Relaxed structures: SiNb2N3

Films of SiNb2N3 with (10-10) faces were cut to different thicknesses. Each has the bulk's composition, and bare surfaces. Indices refer to the conventional cell of the ordered crystal (P-3m1). The in-plane lattice was held at the bulk's, and all atoms relaxed.

The (10-10) surface of SiNb2N3 (P-3m1), 5.0 Å film, relaxed in PBE (VASP):
12
Lattice="2.8571 0 0 0 8.3301 0 0 0 17.1261" pbc="T T F"
Nb 0 2.518 6.836
N 0 6.957 6.822
N 1.429 4.019 6.982
Si 1.429 7.887 7.447
N 0 0.795 7.829
Nb 0 5.265 7.839
Nb 1.429 3.065 9.287
N 1.429 7.535 9.297
Si 0 0.444 9.679
N 0 4.311 10.145
N 1.429 1.373 10.304
Nb 1.429 5.812 10.291

The (10-10) surface of SiNb2N3 (P-3m1), 7.4 Å film, relaxed in PBE (VASP):
18
Lattice="2.8571 0 0 0 8.3301 0 0 0 19.6017" pbc="T T F"
N 0 6.571 6.601
Nb 0 1.828 6.755
N 1.429 3.37 7.003
Si 1.429 7.543 7.058
Nb 0 4.825 7.561
N 0 1.403 8.606
N 1.429 7.488 8.867
Nb 1.429 2.632 9.599
Si 0 0 9.801
N 0 4.165 9.801
Nb 1.429 5.698 10.003
N 1.429 0.842 10.735
N 0 6.927 10.995
Nb 0 3.505 12.041
Si 1.429 0.787 12.544
N 1.429 4.96 12.599
Nb 0 6.502 12.847
N 0 1.759 13.001

The (10-10) surface of SiNb2N3 (P-3m1), 9.9 Å film, relaxed in PBE (VASP):
24
Lattice="2.8571 0 0 0 8.3301 0 0 0 22.0774" pbc="T T F"
Nb 0 1.955 6.707
N 1.429 3.559 6.749
N 0 6.807 6.683
Si 1.429 7.74 7.126
Nb 0 4.94 7.512
N 0 1.48 8.615
Nb 1.429 2.941 8.999
N 1.429 7.645 8.964
N 0 4.364 9.694
Si 0 0.16 9.797
Nb 1.429 5.829 10.031
N 1.429 1.138 10.868
N 0 7.192 11.209
Nb 0 2.501 12.047
Si 1.429 8.17 12.28
N 1.429 3.966 12.384
N 0 0.685 13.114
Nb 0 5.389 13.079
N 1.429 6.85 13.462
Nb 1.429 3.39 14.566
Si 0 0.591 14.951
N 0 4.771 15.329
N 1.429 1.523 15.394
Nb 1.429 6.375 15.37
